Relaxed structures: HfSn2S6

Sheets with different numbers of (0001) layers were taken from layered HfSn2S6, stacked as in the bulk. Each sheet stands free in vacuum, and its atoms and in-plane lattice relaxed.

HfSn2S6 (P-31m), relaxed in HSE06+D3 (VASP):
{"group": "P-31m", "cell": {"a": 6.321, "c": 6.117}, "sites": [["Hf", "1a", 0, 0, 0], ["S", "6k", 0, 0.3341, 0.2367], ["Sn", "2c", "1/3", "2/3", 0]]}

HfSn2S6 (P-31m), relaxed in rVV10 (our DFT code):
{"group": "P-31m", "cell": {"a": 6.46, "c": 5.897}, "sites": [["Hf", "1a", 0, 0, 0], ["S", "6k", 0, 0.3309, 0.2509], ["Sn", "2c", "1/3", "2/3", 0]]}

A sheet of HfSn2S6 (P-31m), 1 layer, relaxed in HSE06+D3 (VASP):
9
Lattice="6.3228 0 0 -3.1614 5.4757 0 0 0 15.9598" pbc="T T F"
S 4.21 0 6.529
S 1.057 1.83 6.529
S -2.105 3.646 6.529
Hf 0 0 7.98
Sn 3.161 1.825 7.98
Sn 0 3.65 7.98
S 2.113 0 9.431
S -1.057 1.83 9.431
S 2.105 3.646 9.431

A sheet of HfSn2S6 (P-31m), 1 layer, relaxed in rVV10 (our DFT code):
9
Lattice="6.4461 0 0 -3.223 5.5824 0 0 0 15.9598" pbc="T T F"
S 4.309 0 6.498
S 1.069 1.851 6.498
S -2.154 3.731 6.498
Hf 0 0 7.98
Sn 3.223 1.861 7.98
Sn 0 3.722 7.98
S 2.138 0 9.461
S -1.069 1.851 9.461
S 2.154 3.731 9.461

A sheet of HfSn2S6 (P-31m), 1 layer, relaxed in r2SCAN+D3(BJ) (our DFT code):
9
Lattice="6.3453 0 0 -3.1726 5.4952 0 0 0 15.9598" pbc="T T F"
S 4.226 0 6.523
S 1.06 1.836 6.523
S -2.113 3.66 6.523
Hf 0 0 7.98
Sn 3.173 1.832 7.98
Sn 0 3.663 7.98
S 2.12 0 9.437
S -1.06 1.836 9.437
S 2.113 3.66 9.437

A sheet of HfSn2S6 (P-31m), 2 layers, relaxed in HSE06+D3 (VASP):
18
Lattice="6.3221 0 0 -3.1611 5.4751 0 0 0 21.8578" pbc="T T F"
S 4.208 0 6.396
S 1.057 1.831 6.396
S -2.104 3.644 6.396
Hf 0 0 7.846
Sn 3.161 1.825 7.847
Sn 0 3.65 7.847
S 2.111 0 9.295
S -1.056 1.829 9.295
S 2.105 3.647 9.295
S 4.211 0 12.563
S 1.056 1.829 12.563
S -2.105 3.647 12.563
Hf 0 0 14.012
Sn 3.161 1.825 14.011
Sn 0 3.65 14.011
S 2.114 0 15.462
S -1.057 1.831 15.462
S 2.104 3.644 15.462

A sheet of HfSn2S6 (P-31m), 2 layers, relaxed in rVV10 (our DFT code) (doubtful: the cells may differ in a second way, such as a distortion that only some of them made, so their differences needn't come from the stated change):
18
Lattice="6.4522 0 0 -3.2261 5.5878 0 0 0 21.8578" pbc="T T F"
S 4.284 0 6.492
S 1.084 1.877 6.492
S -2.142 3.71 6.492
Hf 0 0 7.859
Sn 3.226 1.863 8.024
Sn 0 3.725 8.024
S 2.105 0 9.454
S -1.053 1.823 9.454
S 2.173 3.764 9.454
S 4.347 0 12.404
S 1.053 1.823 12.404
S -2.173 3.764 12.404
Sn 3.226 1.863 13.834
Sn 0 3.725 13.834
Hf 0 0 13.998
S 2.168 0 15.366
S -1.084 1.877 15.366
S 2.142 3.71 15.366

A sheet of HfSn2S6 (P-31m), 2 layers, relaxed in r2SCAN+D3(BJ) (our DFT code):
18
Lattice="6.3435 0 0 -3.1718 5.4937 0 0 0 21.8578" pbc="T T F"
S 4.224 0 6.474
S 1.06 1.836 6.474
S -2.112 3.658 6.474
Hf 0 0 7.935
Sn 3.172 1.831 7.929
Sn 0 3.662 7.929
S 2.117 0 9.386
S -1.059 1.833 9.386
S 2.113 3.66 9.386
S 4.226 0 12.472
S 1.059 1.833 12.472
S -2.113 3.66 12.472
Hf 0 0 13.922
Sn 3.172 1.831 13.929
Sn 0 3.662 13.929
S 2.12 0 15.384
S -1.06 1.836 15.384
S 2.112 3.658 15.384

A sheet of HfSn2S6 (P-31m), 3 layers, relaxed in HSE06+D3 (VASP):
27
Lattice="6.3209 0 0 -3.1605 5.4741 0 0 0 27.7558" pbc="T T F"
S 4.207 0 6.272
S 1.057 1.831 6.272
S -2.103 3.643 6.272
Hf 0 0 7.72
Sn 3.16 1.825 7.725
Sn 0 3.649 7.725
S 2.11 0 9.172
S -1.055 1.827 9.172
S 2.106 3.647 9.172
S 4.209 0 12.429
S 1.056 1.829 12.429
S -2.105 3.645 12.429
Hf 0 0 13.878
Sn 3.16 1.825 13.878
Sn 0 3.649 13.878
S 2.112 0 15.326
S -1.056 1.829 15.326
S 2.105 3.645 15.326
S 4.211 0 18.584
S 1.055 1.827 18.584
S -2.106 3.647 18.584
Hf 0 0 20.036
Sn 3.16 1.825 20.031
Sn 0 3.649 20.031
S 2.114 0 21.484
S -1.057 1.831 21.484
S 2.103 3.643 21.484

A sheet of HfSn2S6 (P-31m), 3 layers, relaxed in rVV10 (our DFT code) (doubtful: the cells may differ in a second way, such as a distortion that only some of them made, so their differences needn't come from the stated change):
27
Lattice="6.4554 0 0 -3.2277 5.5906 0 0 0 27.7558" pbc="T T F"
S 4.283 0 6.496
S 1.086 1.882 6.496
S -2.141 3.709 6.496
Hf 0 0 7.846
Sn 3.228 1.864 8.034
Sn 0 3.727 8.034
S 2.102 0 9.456
S -1.051 1.82 9.456
S 2.177 3.771 9.456
S 4.319 0 12.397
S 1.068 1.85 12.397
S -2.159 3.74 12.397
Hf 0 0 13.878
Sn 3.228 1.864 13.878
Sn 0 3.727 13.878
S 2.137 0 15.359
S -1.068 1.85 15.359
S 2.159 3.74 15.359
S 4.354 0 18.3
S 1.051 1.82 18.3
S -2.177 3.771 18.3
Sn 3.228 1.864 19.722
Sn 0 3.727 19.722
Hf 0 0 19.91
S 2.173 0 21.259
S -1.086 1.882 21.259
S 2.141 3.709 21.259

A sheet of HfSn2S6 (P-31m), 3 layers, relaxed in r2SCAN+D3(BJ) (our DFT code):
27
Lattice="6.3434 0 0 -3.1717 5.4935 0 0 0 27.7558" pbc="T T F"
S 4.224 0 6.431
S 1.06 1.835 6.431
S -2.112 3.658 6.431
Hf 0 0 7.894
Sn 3.172 1.831 7.886
Sn 0 3.662 7.886
S 2.117 0 9.344
S -1.059 1.834 9.344
S 2.113 3.66 9.344
S 4.226 0 12.423
S 1.059 1.834 12.423
S -2.113 3.66 12.423
Hf 0 0 13.878
Sn 3.172 1.831 13.878
Sn 0 3.662 13.878
S 2.117 0 15.333
S -1.059 1.834 15.333
S 2.113 3.66 15.333
S 4.226 0 18.412
S 1.059 1.834 18.412
S -2.113 3.66 18.412
Hf 0 0 19.861
Sn 3.172 1.831 19.87
Sn 0 3.662 19.87
S 2.119 0 21.324
S -1.06 1.835 21.324
S 2.112 3.658 21.324
